Relaxed structures: LiSbSe2

The amount of Sn in a sheet of strained LiSbSe2 was varied, by putting it in place of one Sb atom in cells of 32 and 16 atoms. In each cell the atoms relaxed at a fixed lattice.

A sheet of LiSbSe2, under +1% of biaxial strain in its plane, relaxed in PBEsol (GPAW):
8
Lattice="-4.0179 0 0 0 -4.0179 0 0 0 21.5966" pbc="T T F"
Se -3.013 0 6.481
Sb -1.004 -2.009 6.886
Li -3.013 0 9.268
Se -1.004 -2.009 9.388
Se -3.013 0 12.208
Li -1.004 -2.009 12.329
Sb -3.013 0 14.71
Se -1.004 -2.009 15.116

Sn substituting for Sb in a sheet of LiSbSe2, under +1% of biaxial strain in its plane, 12.5% Sn, relaxed in PBEsol (GPAW) (doubtful: the k-mesh, or the interpolation on it, may be too coarse):
32
Lattice="-8.0357 0 0 0 -8.0357 0 0 0 21.5966" pbc="T T F"
Se -7.03 -8.035 6.456
Se -3.014 -8.035 6.456
Se -7.03 -4.019 6.456
Se -3.014 -4.019 6.456
Sb -5.022 -6.027 6.894
Sb -1.004 -6.027 6.889
Sb -5.022 -2.009 6.889
Sn -1.004 -2.009 6.897
Li -7.077 -3.972 9.22
Li -2.968 -3.972 9.22
Li -7.077 -0.046 9.22
Li -2.968 -0.046 9.22
Se -5.022 -6.027 9.41
Se -1.004 -6.027 9.396
Se -5.022 -2.009 9.396
Se -1.004 -2.009 9.473
Li -1.004 -2.009 12.13
Se -7.024 -8.028 12.243
Se -3.021 -8.028 12.243
Li -5.022 -6.027 12.244
Se -7.024 -4.026 12.243
Se -3.021 -4.026 12.243
Li -1.004 -6.027 12.267
Li -5.022 -2.009 12.267
Sb -7.032 -4.017 14.729
Sb -3.013 -4.017 14.729
Sb -7.032 -0.001 14.729
Sb -3.013 -0.001 14.729
Se -5.022 -6.027 15.213
Se -1.004 -6.027 15.194
Se -5.022 -2.009 15.194
Se -1.004 -2.009 15.204
